Relaxed structures: Cd6S5Se

One point defect at a time was put into Cd6S5Se: S vacancy (site 4 of 5); S interstitial. The perfect cell has 24 atoms. Its lattice was held, and the atoms relaxed.

A neutral S vacancy (site 4 of 5) in Cd6S5Se (Cm), 24-atom cell, relaxed in r2SCAN (VASP):
23
Lattice="-0.0012 4.1951 6.8267 0.0011 4.1952 -6.8268 -10.9007 -2.0974 0.0019" pbc="T T T"
Cd -4.89 4.213 -3.451
Cd -1.23 2.1 -3.35
S -9.663 -0.118 -2.588
S -6.018 2.09 -2.555
S -2.469 4.201 -2.581
S -9.667 4.317 -2.596
Cd -8.526 2.103 -2.53
Cd -9.374 -0.49 0.008
Cd -2.557 -0.062 -0.016
Cd -2.427 4.237 -0.01
Cd -9.316 4.756 0.003
Cd -6.609 6.275 -0.004
Cd -5.957 2.101 0.054
S -8.495 2.099 0.546
S -5.001 -0.138 0.806
Se -1.091 2.038 0.783
S -4.924 4.315 0.776
Se -0.998 6.343 0.817
Cd -8.43 2.097 3.1
Cd -4.891 4.171 3.341
Cd -1.224 2.093 3.446
S -6.127 2.099 4.207
S -2.484 4.186 4.227

A neutral S vacancy (site 4 of 5) in Cd6S5Se (Cm), 24-atom cell, relaxed in PBEsol (Quantum ESPRESSO) (doubtful: it relaxed to a cell whose proportions differ from the given one's by over 8%):
23
Lattice="-0.0015 4.1596 6.7719 0.0018 4.1595 -6.7718 -10.8089 -2.0801 0.0026" pbc="T T T"
Cd -4.852 4.175 -3.427
Cd -1.222 2.083 -3.32
S -9.583 -0.12 -2.566
S -2.453 4.166 -2.557
S -9.588 4.283 -2.572
Cd -8.451 2.085 -2.522
S -5.962 2.071 -2.525
Cd -9.283 -0.491 0.003
Cd -2.535 -0.06 -0.012
Cd -2.407 4.201 -0.008
Cd -9.229 4.711 -0.003
Cd -6.556 6.223 -0.008
Cd -5.91 2.083 0.061
S -8.429 2.082 0.54
S -4.961 -0.14 0.799
Se -1.072 2.02 0.778
S -4.885 4.283 0.77
Se -0.981 6.29 0.814
Cd -8.36 2.079 3.073
Cd -4.852 4.136 3.314
Cd -1.218 2.075 3.42
S -6.077 2.081 4.173
S -2.466 4.151 4.197

A neutral S interstitial in Cd6S5Se (Cm), 24-atom cell, relaxed in r2SCAN (VASP):
25
Lattice="-0.0012 4.1951 6.8267 0.0011 4.1952 -6.8268 -10.9007 -2.0974 0.0019" pbc="T T T"
S -8.579 2.109 -6.028
Cd -5.022 4.283 -3.61
Cd -8.553 2.042 -3.492
S -9.454 -0.149 -2.622
S -6.182 2.199 -2.597
S -9.5 4.24 -2.642
S -1.236 4.134 -2.413
S -3.192 3.506 -2.09
Cd -9.694 0.022 -0.109
Cd -2.531 0.118 -0.07
Cd -6.145 2.211 -0.075
Cd -9.645 4.178 -0.122
Cd -6.18 6.34 -0.001
Cd -2.788 4.239 0.33
S -4.952 0.085 0.719
Se -1.273 6.323 0.707
S -8.524 2.089 0.785
Se -1.241 2.176 0.863
S -5.174 4.269 1.053
Cd -8.243 2.047 3.302
Cd -0.905 6.071 3.269
Cd -1.055 2.24 3.464
Cd -4.866 4.355 3.576
S -2.394 4.221 4.207
S -5.938 2.168 4.299

A neutral S interstitial in Cd6S5Se (Cm), 24-atom cell, relaxed in PBEsol (Quantum ESPRESSO) (doubtful: it relaxed to a cell whose proportions differ from the given one's by over 8%):
25
Lattice="-0.0015 4.1596 6.7719 0.0018 4.1595 -6.7718 -10.8089 -2.0801 0.0026" pbc="T T T"
S -8.512 2.093 -5.982
Cd -4.962 4.25 -3.569
Cd -8.467 2.015 -3.466
S -9.382 -0.151 -2.606
S -6.118 2.181 -2.566
S -9.425 4.186 -2.625
S -1.206 4.088 -2.372
S -3.171 3.433 -2.055
Cd -9.621 0.025 -0.115
Cd -2.506 0.139 -0.081
Cd -6.093 2.183 -0.062
Cd -9.548 4.136 -0.125
Cd -6.131 6.297 0.003
Cd -2.791 4.214 0.331
S -4.902 0.084 0.724
Se -1.262 6.273 0.658
S -8.452 2.064 0.786
Se -1.234 2.179 0.86
S -5.153 4.236 1.054
Cd -0.897 6.039 3.201
Cd -8.178 2.018 3.284
Cd -1.062 2.213 3.447
Cd -4.816 4.316 3.552
S -2.365 4.204 4.163
S -5.888 2.152 4.269
